Ba2Ag2SeTeF2 (P4mm)

The starting structure is a calculated one from the Open Quantum Materials Database.

Method
The geometry is from HSE06 (our DFT code, 420 eV cutoff) under symmetry constraints. Values from r2SCAN (our DFT code) and the machine-learned potential PET-MAD-S 1.6 follow a separate relaxation.

Computing times, on virtual CPUs of a shared AMD EPYC server
Method | k-points | One run
HSE06 (our DFT code) | 6×6×3 | 2.2 min on 2 CPUs
r2SCAN (our DFT code) | 6×6×3 | 71 s on 1 CPU
r2SCAN+D3(BJ)-ATM (our DFT code) | 6×6×3 | 35 s on 1 CPU
TASK (VASP) | 6×6×3 | not given
DD-RSH-CAM (our DFT code) | 3×3×2 | 67 s on 1 CPU
PET-MAD-S 1.6 | n/a | under 1 s on 1 CPU
One run is the wall time to compute the 8-atom cell from scratch, at fixed geometry with those k-points, plus any analysis of its bands, orbitals and charges, which differs between methods. One run of DD-RSH-CAM (our DFT code) leaves out the run for its permittivity.

Spin-orbit coupling is left out of the properties listed below, though the crystal holds Te.

Structure
{"space_group": "P4mm (No. 99)", "abc_angstrom": [4.451, 4.451, 9.672], "angles": [90, 90, 90], "sites": [["F", "2c", 0, 0.5, 0.4827], ["Se", "1b", 0.5, 0.5, 0.1762], ["Ag", "2c", 0, 0.5, 0.0003], ["Te", "1a", 0, 0, 0.8116], ["Ba", "1a", 0, 0, 0.3282], ["Ba", "1b", 0.5, 0.5, 0.6316]]}

Properties
Property | Method and value
Band gap (eV) | HSE06 gives 2.20, r2SCAN gives 1.80
Formation energy (eV/atom) | HSE06 gives −2.178, r2SCAN gives −2.235, PET-MAD-S 1.6 gives −2.266
Volume per atom (Å³) | HSE06 gives 23.95, r2SCAN gives 23.79, PET-MAD-S 1.6 gives 23.82
Bulk modulus (GPa) | PET-MAD-S 1.6 gives 48
Harmonic-mean electron mass (m_e) | r2SCAN gives 0.319

In HSE06 the gap is direct. PBEsol+D3(BJ) in the program VASP disagrees on the volume per atom, giving 21.65 Å³. All-electron WC in the program FLEUR disagrees on the band gap, giving 1.16 eV. TASK in the program GPAW has no result, as it didn't converge within the allowed steps.

Stability
At 0 K, HSE06 finds no imaginary vibration at the zone centre.